Relaxed structures: Zn2Cr3GaSe8

One point defect at a time was put into Zn2Cr3GaSe8: Cr vacancy; Ga-on-Cr antisite; Ga interstitial. The perfect cell has 28 atoms. Its lattice was held, and the atoms relaxed.

Zn2Cr3GaSe8 (R-3m), spin-polarized, not the ground state, relaxed in r2SCAN+rVV10:
{"group": "R-3m", "cell": {"a": 7.443, "c": 18.24}, "sites": [["Cr", "9d", 0, 0.5, 0.5], ["Ga", "3a", 0, 0, 0], ["Se", "6c", 0, 0, 0.2413], ["Se", "18h", 0.0226, 0.5113, 0.7545], ["Zn", "6c", 0, 0, 0.3759]]}

A neutral Cr vacancy in Zn2Cr3GaSe8 (R-3m), 28-atom cell, spin-polarized, not the ground state, relaxed in r2SCAN:
{"group": "C2/m", "cell": {"a": 12.95, "b": 7.477, "c": 12.958, "beta": 109.46}, "sites": [["Cr", "2a", 0, 0, 0], ["Cr", "4e", 0.25, 0.25, 0], ["Cr", "4f", 0.25, 0.25, 0.5], ["Ga", "4i", 0.2409, 0.5, 0.743], ["Se", "4i", 0.1293, 0, 0.8882], ["Se", "4i", 0.1362, 0.5, 0.8814], ["Se", "4i", 0.1381, 0, 0.3804], ["Se", "4i", 0.1475, 0.5, 0.3823], ["Se", "8j", 0.1238, 0.2673, 0.6114], ["Se", "8j", 0.1307, 0.2289, 0.1189], ["Zn", "4i", 0.0655, 0.5, 0.1819], ["Zn", "4i", 0.0687, 0, 0.6859]]}

A neutral Cr vacancy in Zn2Cr3GaSe8 (R-3m), 28-atom cell, spin-polarized, not the ground state, relaxed in PBEsol:
{"group": "C2/m", "cell": {"a": 12.808, "b": 7.394, "c": 12.839, "beta": 109.42}, "sites": [["Cr", "2d", 0, 0.5, 0.5], ["Cr", "4e", 0.25, 0.25, 0], ["Cr", "4f", 0.25, 0.25, 0.5], ["Ga", "4i", 0.2389, 0, 0.2415], ["Se", "4i", 0.1297, 0.5, 0.3886], ["Se", "4i", 0.1364, 0, 0.3837], ["Se", "4i", 0.1384, 0.5, 0.8823], ["Se", "4i", 0.1483, 0, 0.8836], ["Se", "8j", 0.1196, 0.2296, 0.1052], ["Se", "8j", 0.131, 0.2725, 0.6175], ["Zn", "4i", 0.067, 0, 0.6831], ["Zn", "4i", 0.0714, 0.5, 0.1847]]}

A neutral Cr vacancy in Zn2Cr3GaSe8 (R-3m), 28-atom cell, spin-polarized, not the ground state, relaxed in r2SCAN+rVV10:
{"group": "C2/m", "cell": {"a": 12.892, "b": 7.443, "c": 12.897, "beta": 109.46}, "sites": [["Cr", "2d", 0, 0.5, 0.5], ["Cr", "4e", 0.25, 0.25, 0], ["Cr", "4f", 0.25, 0.25, 0.5], ["Ga", "4i", 0.2401, 0, 0.2425], ["Se", "4i", 0.1292, 0.5, 0.3878], ["Se", "4i", 0.1358, 0, 0.3815], ["Se", "4i", 0.1379, 0.5, 0.8801], ["Se", "4i", 0.1465, 0, 0.8823], ["Se", "8j", 0.1221, 0.2321, 0.1102], ["Se", "8j", 0.1309, 0.271, 0.6192], ["Zn", "4i", 0.0656, 0, 0.6822], ["Zn", "4i", 0.0687, 0.5, 0.1856]]}

A neutral Ga-on-Cr antisite in Zn2Cr3GaSe8 (R-3m), 28-atom cell, spin-polarized, not the ground state, relaxed in r2SCAN:
{"group": "C2/m", "cell": {"a": 12.95, "b": 7.477, "c": 12.958, "beta": 109.46}, "sites": [["Cr", "2a", 0, 0, 0], ["Cr", "4e", 0.25, 0.25, 0], ["Cr", "4f", 0.25, 0.25, 0.5], ["Ga", "2d", 0, 0.5, 0.5], ["Ga", "4i", 0.2495, 0, 0.2497], ["Se", "4i", 0.1296, 0, 0.889], ["Se", "4i", 0.1315, 0.5, 0.3873], ["Se", "4i", 0.1381, 0, 0.3818], ["Se", "4i", 0.1386, 0.5, 0.8818], ["Se", "8j", 0.1283, 0.2324, 0.1178], ["Se", "8j", 0.1308, 0.2649, 0.6198], ["Zn", "4i", 0.0625, 0.5, 0.1854], ["Zn", "4i", 0.0629, 0, 0.6875]]}

A neutral Ga-on-Cr antisite in Zn2Cr3GaSe8 (R-3m), 28-atom cell, spin-polarized, not the ground state, relaxed in PBEsol:
{"group": "C2/m", "cell": {"a": 12.808, "b": 7.394, "c": 12.839, "beta": 109.42}, "sites": [["Cr", "2d", 0, 0.5, 0.5], ["Cr", "4e", 0.25, 0.25, 0], ["Cr", "4f", 0.25, 0.25, 0.5], ["Ga", "2a", 0, 0, 0], ["Ga", "4i", 0.2494, 0.5, 0.7496], ["Se", "4i", 0.1299, 0.5, 0.3902], ["Se", "4i", 0.1334, 0, 0.8878], ["Se", "4i", 0.1388, 0.5, 0.8836], ["Se", "4i", 0.1394, 0, 0.3836], ["Se", "8j", 0.1277, 0.2679, 0.6157], ["Se", "8j", 0.1318, 0.2365, 0.119], ["Zn", "4i", 0.0625, 0, 0.6851], ["Zn", "4i", 0.0629, 0.5, 0.1881]]}

A neutral Ga-on-Cr antisite in Zn2Cr3GaSe8 (R-3m), 28-atom cell, spin-polarized, not the ground state, relaxed in r2SCAN+rVV10:
{"group": "C2/m", "cell": {"a": 12.892, "b": 7.443, "c": 12.897, "beta": 109.46}, "sites": [["Cr", "2d", 0, 0.5, 0.5], ["Cr", "4e", 0.25, 0.25, 0], ["Cr", "4f", 0.25, 0.25, 0.5], ["Ga", "2a", 0, 0, 0], ["Ga", "4i", 0.2495, 0.5, 0.7497], ["Se", "4i", 0.1295, 0.5, 0.3887], ["Se", "4i", 0.1314, 0, 0.887], ["Se", "4i", 0.1378, 0.5, 0.8818], ["Se", "4i", 0.1383, 0, 0.3816], ["Se", "8j", 0.1282, 0.2672, 0.6179], ["Se", "8j", 0.1307, 0.2355, 0.1199], ["Zn", "4i", 0.0625, 0, 0.6855], ["Zn", "4i", 0.0629, 0.5, 0.1876]]}

A neutral Ga interstitial in Zn2Cr3GaSe8 (R-3m), 28-atom cell, spin-polarized, not the ground state, relaxed in r2SCAN:
{"group": "C2", "cell": {"a": 12.95, "b": 7.477, "c": 12.958, "beta": 109.46}, "sites": [["Cr", "2a", 0, 0.2636, 0], ["Cr", "2b", 0, 0.7637, 0.5], ["Cr", "4c", 0.25, 0.5137, 0.5], ["Cr", "4c", 0.25, 0.0136, 0], ["Ga", "2a", 0, 0.7638, 0], ["Ga", "4c", 0.2473, 0.7637, 0.7418], ["Se", "4c", 0.1273, 0.5279, 0.6176], ["Se", "4c", 0.1273, 0.9995, 0.6176], ["Se", "4c", 0.1301, 0.0305, 0.1233], ["Se", "4c", 0.1301, 0.4967, 0.1232], ["Se", "4c", 0.1301, 0.2636, 0.8902], ["Se", "4c", 0.1323, 0.7637, 0.3968], ["Se", "4c", 0.1369, 0.7636, 0.8768], ["Se", "4c", 0.1369, 0.2637, 0.3824], ["Zn", "4c", 0.0632, 0.2637, 0.6895], ["Zn", "4c", 0.0689, 0.7634, 0.2065]]}

A neutral Ga interstitial in Zn2Cr3GaSe8 (R-3m), 28-atom cell, spin-polarized, not the ground state, relaxed in PBEsol:
{"group": "C2", "cell": {"a": 12.808, "b": 7.394, "c": 12.839, "beta": 109.42}, "sites": [["Cr", "2a", 0, 0.2636, 0], ["Cr", "2b", 0, 0.7637, 0.5], ["Cr", "4c", 0.25, 0.0136, 0], ["Cr", "4c", 0.25, 0.5137, 0.5], ["Ga", "2a", 0, 0.7637, 0], ["Ga", "4c", 0.2469, 0.7636, 0.7408], ["Se", "4c", 0.1264, 0.5282, 0.6145], ["Se", "4c", 0.1264, 0.9991, 0.6145], ["Se", "4c", 0.1295, 0.4939, 0.1188], ["Se", "4c", 0.1295, 0.0334, 0.1188], ["Se", "4c", 0.1304, 0.2636, 0.8911], ["Se", "4c", 0.1325, 0.7637, 0.3976], ["Se", "4c", 0.1382, 0.2637, 0.3855], ["Se", "4c", 0.1402, 0.7636, 0.8812], ["Zn", "4c", 0.0631, 0.2637, 0.6893], ["Zn", "4c", 0.0684, 0.7636, 0.2052]]}

A neutral Ga interstitial in Zn2Cr3GaSe8 (R-3m), 28-atom cell, spin-polarized, not the ground state, relaxed in r2SCAN+rVV10:
{"group": "C2", "cell": {"a": 12.892, "b": 7.443, "c": 12.897, "beta": 109.46}, "sites": [["Cr", "2a", 0, 0.2637, 0], ["Cr", "2b", 0, 0.7636, 0.5], ["Cr", "4c", 0.25, 0.5136, 0.5], ["Cr", "4c", 0.25, 0.0137, 0], ["Ga", "2a", 0, 0.7636, 0], ["Ga", "4c", 0.2472, 0.7636, 0.7417], ["Se", "4c", 0.1271, 0.5273, 0.6177], ["Se", "4c", 0.1271, 0, 0.6177], ["Se", "4c", 0.13, 0.2637, 0.8901], ["Se", "4c", 0.1301, 0.0303, 0.1236], ["Se", "4c", 0.1301, 0.497, 0.1236], ["Se", "4c", 0.1323, 0.7637, 0.3969], ["Se", "4c", 0.1365, 0.7637, 0.8764], ["Se", "4c", 0.1366, 0.2636, 0.3823], ["Zn", "4c", 0.0633, 0.2636, 0.6898], ["Zn", "4c", 0.0689, 0.7637, 0.2067]]}
